Computed properties of LaRhGeO (P4/nmm)

The starting structure is a calculated one, made by putting other elements into a structure from the Materials Project or the Crystallography Open Database and relaxing it with the learned potential PET-OMat.

Structure relaxed by r2SCAN in the program VASP. Relaxed separately: PBEsol (Quantum ESPRESSO) and the machine-learned potential MACE-MPA-0.

Computing times, on virtual CPUs of a shared Intel Xeon server
Method | k-points | One run
r2SCAN (VASP) | 9×9×5 | not given
PBEsol (Quantum ESPRESSO) | 9×9×5 | 1.7 min on 8 CPUs
TM (VASP) | 9×9×5 | not given
MS0 (VASP) | 9×9×5 | not given
MACE-MPA-0 | n/a | under 1 s on 1 CPU
PBEsol+DMFT (w2dynamics) | 8×8×4 | not given
One run is the wall time to compute the 8-atom cell from scratch, at fixed geometry with those k-points, plus any analysis of its bands, orbitals and charges, which differs between methods. DMFT's k-points and times are for primitive cells, which can have fewer atoms, and one run covers its bands and all the iterations of its loop.

The density of states is a broadened average over interpolated bands, and can be 20% or more from the value at the Fermi level itself.

The crystal is tetragonal (P4/nmm). Its primitive cell in extended XYZ format, in Å:
8
Lattice="4.1297 0 0 0 4.1297 0 0 0 8.6631" pbc="T T T"
O 0 0 4.332
O 2.065 2.065 4.332
Ge 2.065 0 7.385
Ge 0 2.065 1.278
Rh 0 0 0
Rh 2.065 2.065 0
La 2.065 0 3.143
La 0 2.065 5.521

Method | Formation energy (eV/atom) | Volume per atom (Å³) | Bulk modulus (GPa) | Density of states at E_F (states/eV per atom)
r2SCAN | −2.115 | 18.47 | n/a | 0.26
PBEsol | −1.953 | 17.88 | n/a | 0.27
MACE-MPA-0 | −2.017 | 18.29 | 108 | n/a

It has no band gap in r2SCAN. Dynamical mean-field theory (PBEsol+DMFT in w2dynamics; U = 4.5 eV and J = 0.67 eV on Rh d; a static U of 8 eV on O p; no 4f states) describes the paramagnet at 600 K. Such results depend on U and J, and some true Mott insulators stay metals. The paramagnet is a Fermi liquid. It has a mass enhancement of 1.0 and no large unscreened d moment.

At 0 K, MACE-MPA-0 finds no imaginary vibration in a supercell of 32 atoms.